Relaxed structures: In4Ga3P6As

One point defect at a time was put into In4Ga3P6As: P vacancy (site 2 of 6); In vacancy (site 2 of 4); P-on-In antisite (site 3 of 4). The perfect cell has 28 atoms. Its lattice was held, and the atoms relaxed.

In4Ga3P6As (Cm), relaxed in PBEsol:
{"group": "Cm", "cell": {"a": 17.652, "b": 4.039, "c": 9.907, "beta": 112.06}, "sites": [["As", "2a", 0.2838, 0, 0.5991], ["Ga", "2a", 0.1434, 0, 0.4188], ["Ga", "2a", 0.2158, 0.5, 0.1537], ["Ga", "2a", 0.3545, 0.5, 0.5659], ["In", "2a", 0.0035, 0, 0.9972], ["In", "2a", 0.0708, 0.5, 0.7079], ["In", "2a", 0.2835, 0, 0.8636], ["In", "2a", 0.4298, 0, 0.2922], ["P", "2a", 0.0805, 0.5, 0.4578], ["P", "2a", 0.1499, 0, 0.1841], ["P", "2a", 0.2112, 0.5, 0.9116], ["P", "2a", 0.3523, 0.5, 0.3264], ["P", "2a", 0.4301, 0, 0.0382], ["P", "2a", 0.4914, 0.5, 0.7334]]}

In4Ga3P6As (Cm), relaxed in r2SCAN+rVV10:
{"group": "Cm", "cell": {"a": 17.666, "b": 4.038, "c": 9.912, "beta": 112.07}, "sites": [["As", "2a", 0.2838, 0, 0.599], ["Ga", "2a", 0.1437, 0, 0.4189], ["Ga", "2a", 0.2159, 0.5, 0.1539], ["Ga", "2a", 0.3542, 0.5, 0.5658], ["In", "2a", 0.0036, 0, 0.9972], ["In", "2a", 0.0707, 0.5, 0.7077], ["In", "2a", 0.2834, 0, 0.8633], ["In", "2a", 0.4298, 0, 0.2923], ["P", "2a", 0.0808, 0.5, 0.4576], ["P", "2a", 0.1501, 0, 0.1844], ["P", "2a", 0.2111, 0.5, 0.9119], ["P", "2a", 0.3521, 0.5, 0.3267], ["P", "2a", 0.43, 0, 0.0382], ["P", "2a", 0.491, 0.5, 0.7329]]}

A neutral P vacancy (site 2 of 6) in In4Ga3P6As (Cm), 28-atom cell, relaxed in r2SCAN:
27
Lattice="0 -8.1049 0 8.8628 -2.0262 -0.0029 5.1281 2.0262 9.2145" pbc="T T T"
In 8.846 -6.08 0.042
P 4.741 -8.099 0.82
P 4.687 -4.05 0.899
In 3.22 -6.125 1.281
In 3.219 -1.971 1.288
P 8.006 -2.031 2.389
P 8.022 -6.079 2.46
In 6.496 -8.109 2.663
In 6.501 -4.052 2.723
As 2.242 -6.141 3.761
As 2.203 -1.938 3.763
Ga 9.825 -6.074 4.042
Ga 9.51 -1.993 4.23
P 5.382 -4.035 5.021
P 5.453 -0.023 5.003
Ga 4.161 -6.111 5.327
Ga 4.116 -1.994 5.306
P 8.91 -6.085 6.208
In 7.676 -3.795 6.321
In 7.734 -0.299 6.305
P 12.024 -8.087 7.512
P 12.018 -4.067 7.517
Ga 10.656 -6.072 7.799
Ga 11.039 -2.025 8.141
P 6.569 -4.012 8.705
P 6.592 -0.057 8.689
In 5.191 -6.09 9.153

A neutral P vacancy (site 2 of 6) in In4Ga3P6As (Cm), 28-atom cell, relaxed in PBEsol:
27
Lattice="0 -8.0775 0 8.826 -2.0194 -0.0024 5.1073 2.0194 9.1797" pbc="T T T"
In 8.797 -6.052 0.043
P 4.719 -8.07 0.819
P 4.654 -4.036 0.904
In 3.198 -6.104 1.274
In 3.201 -1.962 1.285
P 7.983 -2.024 2.374
P 7.988 -6.061 2.452
In 6.47 -8.086 2.653
In 6.477 -4.036 2.702
As 2.237 -6.135 3.752
As 2.197 -1.937 3.752
Ga 9.787 -6.063 4.031
Ga 9.472 -2 4.224
P 5.375 -4.018 5.001
P 5.453 -0.03 4.994
Ga 4.163 -6.092 5.312
Ga 4.109 -1.989 5.291
P 8.858 -6.064 6.187
In 7.653 -3.758 6.296
In 7.716 -0.322 6.304
P 11.972 -8.053 7.482
P 11.963 -4.05 7.488
Ga 10.612 -6.047 7.765
Ga 10.953 -2.011 8.087
P 6.54 -3.987 8.657
P 6.561 -0.054 8.654
In 5.167 -6.064 9.11

A neutral In vacancy (site 2 of 4) in In4Ga3P6As (Cm), 28-atom cell, relaxed in r2SCAN:
27
Lattice="0 -8.1049 0 8.8628 -2.0262 -0.0029 5.1281 2.0262 9.2145" pbc="T T T"
In 8.781 -6.1 0.1
In 8.759 -2.002 0.091
P 4.799 -4.053 0.813
P 4.962 -8.109 0.897
In 3.403 -1.964 1.236
In 3.411 -6.142 1.257
P 7.907 -6.227 2.491
P 7.908 -1.875 2.488
In 6.572 -4.048 2.68
As 2.334 -6.082 3.678
As 2.298 -2.025 3.656
Ga 9.761 -6.1 3.944
Ga 9.754 -2.006 3.95
P 5.426 -0.003 4.944
P 5.395 -4.051 4.979
Ga 4.174 -6.11 5.334
Ga 4.157 -1.998 5.319
P 8.964 -6.08 6.194
P 8.974 -2.025 6.201
In 7.455 -4.05 6.517
In 7.444 -0.002 6.49
P 12.033 -8.102 7.507
P 12.042 -4.056 7.509
Ga 10.716 -6.078 7.835
Ga 10.758 -2.028 7.795
P 6.537 -4.062 8.878
P 6.499 0.012 8.881

A neutral In vacancy (site 2 of 4) in In4Ga3P6As (Cm), 28-atom cell, relaxed in PBEsol:
27
Lattice="0 -8.0775 0 8.826 -2.0194 -0.0024 5.1073 2.0194 9.1797" pbc="T T T"
In 8.739 -6.082 0.127
In 8.711 -1.993 0.112
P 4.785 -4.038 0.814
P 5.031 -8.083 0.957
In 3.407 -1.935 1.232
In 3.42 -6.143 1.252
P 7.812 -6.286 2.496
P 7.809 -1.792 2.486
In 6.578 -4.036 2.656
As 2.27 -2.014 3.636
As 2.326 -6.06 3.662
Ga 9.693 -6.083 3.925
Ga 9.681 -1.988 3.923
P 5.444 -0.006 4.811
P 5.376 -4.036 4.943
Ga 4.18 -6.107 5.303
Ga 4.149 -1.976 5.283
P 8.923 -6.069 6.185
P 8.928 -2.008 6.18
In 7.413 -4.036 6.493
In 7.365 -0.001 6.47
P 11.997 -8.075 7.473
P 12.008 -4.041 7.478
Ga 10.679 -6.058 7.823
Ga 10.718 -2.021 7.766
P 6.519 -4.052 8.856
P 6.471 0.014 8.871

A neutral P-on-In antisite (site 3 of 4) in In4Ga3P6As (Cm), 28-atom cell, relaxed in r2SCAN:
28
Lattice="0 -8.1049 0 8.8628 -2.0262 -0.0029 5.1281 2.0262 9.2145" pbc="T T T"
In 8.875 -6.107 0.063
In 8.866 -1.996 0.098
P 4.702 -7.995 0.714
P 4.716 -4.154 0.73
P 3.454 -6.076 1.185
In 3.296 -2.026 1.246
P 8.011 -6.083 2.454
P 7.936 -2.023 2.465
In 6.443 -8.065 2.651
In 6.456 -4.094 2.673
As 2.247 -6.092 3.737
As 2.295 -2.022 3.692
Ga 9.801 -6.103 4.024
Ga 9.761 -2.008 4.03
P 5.399 -4.067 5.013
P 5.387 0.012 4.977
Ga 4.08 -6.08 5.346
Ga 4.147 -2.028 5.324
P 8.951 -6.065 6.213
P 8.967 -2.041 6.241
In 7.467 -0.001 6.484
In 7.466 -4.053 6.561
P 12.091 -4.075 7.516
P 12.091 -8.077 7.558
Ga 10.761 -6.076 7.746
Ga 10.802 -2.024 7.775
P 6.511 0.006 8.831
P 6.762 -4.056 9.008

A neutral P-on-In antisite (site 3 of 4) in In4Ga3P6As (Cm), 28-atom cell, relaxed in PBEsol:
28
Lattice="0 -8.0775 0 8.826 -2.0194 -0.0024 5.1073 2.0194 9.1797" pbc="T T T"
In 8.833 -6.086 0.063
In 8.825 -1.99 0.089
P 4.675 -7.977 0.723
P 4.689 -4.134 0.744
P 3.42 -6.057 1.216
In 3.288 -2.02 1.237
P 7.97 -6.062 2.443
P 7.903 -2.017 2.448
In 6.414 -8.043 2.635
In 6.426 -4.075 2.664
As 2.257 -6.067 3.685
As 2.293 -2.014 3.674
Ga 9.759 -6.073 3.997
Ga 9.723 -2.007 4.001
P 5.387 -4.05 5.002
P 5.369 0.008 4.955
Ga 4.082 -6.058 5.322
Ga 4.133 -2.022 5.312
P 8.916 -6.049 6.187
P 8.936 -2.028 6.214
In 7.445 -4.037 6.546
In 7.435 -0.002 6.458
P 12.038 -8.052 7.523
P 12.036 -4.061 7.497
Ga 10.715 -6.058 7.724
Ga 10.755 -2.017 7.755
P 6.483 0.004 8.795
P 6.722 -4.041 8.982

A neutral P-on-In antisite (site 3 of 4) in In4Ga3P6As (Cm), 28-atom cell, relaxed in r2SCAN+rVV10:
28
Lattice="0 -8.0761 0 8.833 -2.019 -0.0029 5.1109 2.019 9.1838" pbc="T T T"
In 8.844 -6.087 0.065
In 8.837 -1.987 0.1
P 4.686 -7.969 0.708
P 4.702 -4.137 0.726
P 3.449 -6.054 1.192
In 3.285 -2.018 1.24
P 7.982 -6.061 2.448
P 7.907 -2.017 2.458
In 6.417 -8.037 2.639
In 6.43 -4.078 2.665
As 2.237 -6.071 3.72
As 2.288 -2.014 3.677
Ga 9.768 -6.079 4.007
Ga 9.726 -2.004 4.014
P 5.379 -4.052 4.999
P 5.366 0.011 4.959
Ga 4.067 -6.058 5.325
Ga 4.132 -2.021 5.306
P 8.921 -6.043 6.19
P 8.939 -2.035 6.222
In 7.439 -4.038 6.545
In 7.442 -0.002 6.458
P 12.054 -8.047 7.532
P 12.051 -4.061 7.493
Ga 10.726 -6.056 7.717
Ga 10.77 -2.015 7.748
P 6.488 0.006 8.798
P 6.744 -4.041 8.989
